Relaxed structures: Ti4CrCN4

In Ti4CrCN4, every Ti atom was replaced by V, Zr, Nb or Hf. Each began in the structure of Ti4CrCN4, and the atoms and the lattice relaxed within its symmetry.

Ti4CrCN4 (I4mm), spin-polarized, relaxed in PBEsol (VASP):
{"group": "I4mm", "cell": {"a": 2.973, "c": 20.988}, "sites": [["C", "2a", 0, 0, 0.5007], ["Cr", "2a", 0, 0, 0.2003], ["N", "2a", 0, 0, 0.1027], ["N", "2a", 0, 0, 0.2981], ["N", "2a", 0, 0, 0.7004], ["N", "2a", 0, 0, 0.8988], ["Ti", "2a", 0, 0, 0.0002], ["Ti", "2a", 0, 0, 0.4004], ["Ti", "2a", 0, 0, 0.6021], ["Ti", "2a", 0, 0, 0.7964]]}

V4CrCN4 (I4mm), held on the lattice of Ti4CrCN4, spin-polarized, relaxed in PBEsol (VASP) (doubtful):
{"group": "I4mm", "cell": {"a": 2.973, "c": 20.988}, "sites": [["C", "2a", 0, 0, 0.5008], ["Cr", "2a", 0, 0, 0.2025], ["N", "2a", 0, 0, 0.1012], ["N", "2a", 0, 0, 0.3001], ["N", "2a", 0, 0, 0.6983], ["N", "2a", 0, 0, 0.9001], ["V", "2a", 0, 0, 0.0005], ["V", "2a", 0, 0, 0.4065], ["V", "2a", 0, 0, 0.596], ["V", "2a", 0, 0, 0.7939]]}
